Relaxed structures: Ba2GaNbO6

One point defect at a time was put into Ba2GaNbO6: O vacancy (next to 2 Ga); Ba vacancy. The perfect cell has 30 atoms. Its lattice was held, and the atoms relaxed.

A neutral O vacancy (next to 2 Ga) in Ba2GaNbO6 (P4/mmm), 30-atom cell, relaxed in r2SCAN:
{"group": "P2/m", "cell": {"a": 5.7, "b": 8.176, "c": 9.012, "beta": 108.43}, "sites": [["Ba", "2l", 0.5, 0.2353, 0.5], ["Ba", "4o", 0.1653, 0.2362, 0.8318], ["Ga", "1c", 0, 0, 0.5], ["Ga", "2m", 0.323, 0, 0.18], ["Nb", "1f", 0, 0.5, 0.5], ["Nb", "2n", 0.333, 0.5, 0.1663], ["O", "1a", 0, 0, 0], ["O", "1b", 0, 0.5, 0], ["O", "1e", 0.5, 0.5, 0], ["O", "2k", 0, 0.2579, 0.5], ["O", "2m", 0.1644, 0, 0.3384], ["O", "2m", 0.336, 0, 0.6751], ["O", "2n", 0.165, 0.5, 0.3323], ["O", "2n", 0.3339, 0.5, 0.6665], ["O", "4o", 0.3328, 0.2578, 0.1656]]}

A neutral O vacancy (next to 2 Ga) in Ba2GaNbO6 (P4/mmm), 30-atom cell, relaxed in PBEsol:
{"group": "P2/m", "cell": {"a": 5.676, "b": 8.122, "c": 8.975, "beta": 108.43}, "sites": [["Ba", "2l", 0.5, 0.2348, 0.5], ["Ba", "4o", 0.1632, 0.2365, 0.8312], ["Ga", "1c", 0, 0, 0.5], ["Ga", "2m", 0.3249, 0, 0.1783], ["Nb", "1f", 0, 0.5, 0.5], ["Nb", "2n", 0.3336, 0.5, 0.1661], ["O", "1a", 0, 0, 0], ["O", "1b", 0, 0.5, 0], ["O", "1e", 0.5, 0.5, 0], ["O", "2k", 0, 0.2574, 0.5], ["O", "2m", 0.1673, 0, 0.3388], ["O", "2m", 0.3332, 0, 0.6763], ["O", "2n", 0.165, 0.5, 0.3321], ["O", "2n", 0.3339, 0.5, 0.6663], ["O", "4o", 0.3339, 0.2571, 0.1649]]}

A neutral Ba vacancy in Ba2GaNbO6 (P4/mmm), 30-atom cell, spin-polarized, relaxed in r2SCAN:
{"group": "Cmm2", "cell": {"a": 5.7, "b": 17.1, "c": 8.176}, "sites": [["Ba", "2b", 0, 0.5, 0.771], ["Ba", "4e", 0, 0.1644, 0.2389], ["Ba", "4e", 0, 0.1686, 0.7588], ["Ga", "2a", 0, 0, 0.0175], ["Ga", "4e", 0, 0.3345, 0.0099], ["Nb", "2a", 0, 0, 0.4942], ["Nb", "4e", 0, 0.3365, 0.4951], ["O", "2a", 0, 0, 0.258], ["O", "2a", 0, 0, 0.7361], ["O", "4c", 0.25, 0.25, 0.0004], ["O", "4c", 0.25, 0.25, 0.4993], ["O", "4e", 0, 0.3298, 0.2569], ["O", "4e", 0, 0.3337, 0.7398], ["O", "8f", 0.2443, 0.0849, 0.9976], ["O", "8f", 0.2452, 0.0853, 0.5019]]}

A neutral Ba vacancy in Ba2GaNbO6 (P4/mmm), 30-atom cell, spin-polarized, relaxed in PBEsol:
{"group": "Cmm2", "cell": {"a": 5.676, "b": 17.028, "c": 8.122}, "sites": [["Ba", "2b", 0, 0.5, 0.2256], ["Ba", "4e", 0, 0.164, 0.7642], ["Ba", "4e", 0, 0.1684, 0.2393], ["Ga", "2a", 0, 0, 0.989], ["Ga", "4e", 0, 0.3356, 0.9928], ["Nb", "2a", 0, 0, 0.5063], ["Nb", "4e", 0, 0.3361, 0.5043], ["O", "2a", 0, 0, 0.2594], ["O", "2a", 0, 0, 0.7414], ["O", "4c", 0.25, 0.25, 0.4999], ["O", "4c", 0.25, 0.25, 0.9991], ["O", "4e", 0, 0.33, 0.7426], ["O", "4e", 0, 0.3334, 0.2583], ["O", "8f", 0.2428, 0.0854, 0.0044], ["O", "8f", 0.2449, 0.0852, 0.4966]]}
